Relaxed structures: Sr4ZrTi3O12

In Sr4ZrTi3O12 at 2 GPa, every Ti atom was replaced by Sn or Hf. Each began in the structure of Sr4ZrTi3O12, and the atoms and the lattice relaxed at 2 GPa within its symmetry.

Sr4ZrTi3O12 (Pmmm), at 2 GPa, relaxed in r2SCAN (VASP):
{"group": "Pmmm", "cell": {"a": 3.979, "b": 5.589, "c": 11.184}, "sites": [["O", "1b", 0.5, 0, 0], ["O", "1d", 0.5, 0, 0.5], ["O", "2t", 0.5, 0.5, 0.2582], ["O", "4u", 0, 0.2475, 0.3773], ["O", "4u", 0, 0.2603, 0.1314], ["Sr", "1f", 0.5, 0.5, 0], ["Sr", "1h", 0.5, 0.5, 0.5], ["Sr", "2s", 0.5, 0, 0.2599], ["Ti", "1c", 0, 0, 0.5], ["Ti", "2r", 0, 0.5, 0.255], ["Zr", "1a", 0, 0, 0]]}

Sr4ZrSn3O12 (Pmmm), at 2 GPa, relaxed in r2SCAN (VASP):
{"group": "Pmmm", "cell": {"a": 4.082, "b": 5.752, "c": 11.505}, "sites": [["O", "1b", 0.5, 0, 0], ["O", "1d", 0.5, 0, 0.5], ["O", "2t", 0.5, 0.5, 0.2529], ["O", "4u", 0, 0.2488, 0.3755], ["O", "4u", 0, 0.253, 0.1267], ["Sn", "1c", 0, 0, 0.5], ["Sn", "2r", 0, 0.5, 0.2515], ["Sr", "1f", 0.5, 0.5, 0], ["Sr", "1h", 0.5, 0.5, 0.5], ["Sr", "2s", 0.5, 0, 0.2538], ["Zr", "1a", 0, 0, 0]]}

Sr4ZrSn3O12 (Pmmm), at 2 GPa, relaxed in PBEsol (VASP):
{"group": "Pmmm", "cell": {"a": 4.076, "b": 5.741, "c": 11.481}, "sites": [["O", "1b", 0.5, 0, 0], ["O", "1d", 0.5, 0, 0.5], ["O", "2t", 0.5, 0.5, 0.2524], ["O", "4u", 0, 0.2487, 0.3753], ["O", "4u", 0, 0.2524, 0.1262], ["Sn", "1c", 0, 0, 0.5], ["Sn", "2r", 0, 0.5, 0.251], ["Sr", "1f", 0.5, 0.5, 0], ["Sr", "1h", 0.5, 0.5, 0.5], ["Sr", "2s", 0.5, 0, 0.2536], ["Zr", "1a", 0, 0, 0]]}

Sr4ZrHf3O12 (Pmmm), at 2 GPa, relaxed in r2SCAN (VASP):
{"group": "Pmmm", "cell": {"a": 4.101, "b": 5.801, "c": 11.602}, "sites": [["Hf", "1c", 0, 0, 0.5], ["Hf", "2r", 0, 0.5, 0.2512], ["O", "1b", 0.5, 0, 0], ["O", "1d", 0.5, 0, 0.5], ["O", "2t", 0.5, 0.5, 0.2523], ["O", "4u", 0, 0.2493, 0.3754], ["O", "4u", 0, 0.2521, 0.1261], ["Sr", "1f", 0.5, 0.5, 0], ["Sr", "1h", 0.5, 0.5, 0.5], ["Sr", "2s", 0.5, 0, 0.2517], ["Zr", "1a", 0, 0, 0]]}

Sr4ZrHf3O12 (Pmmm), at 2 GPa, relaxed in PBEsol (VASP):
{"group": "Pmmm", "cell": {"a": 4.09, "b": 5.784, "c": 11.568}, "sites": [["Hf", "1c", 0, 0, 0.5], ["Hf", "2r", 0, 0.5, 0.251], ["O", "1b", 0.5, 0, 0], ["O", "1d", 0.5, 0, 0.5], ["O", "2t", 0.5, 0.5, 0.2523], ["O", "4u", 0, 0.2493, 0.3753], ["O", "4u", 0, 0.2519, 0.1259], ["Sr", "1f", 0.5, 0.5, 0], ["Sr", "1h", 0.5, 0.5, 0.5], ["Sr", "2s", 0.5, 0, 0.2516], ["Zr", "1a", 0, 0, 0]]}
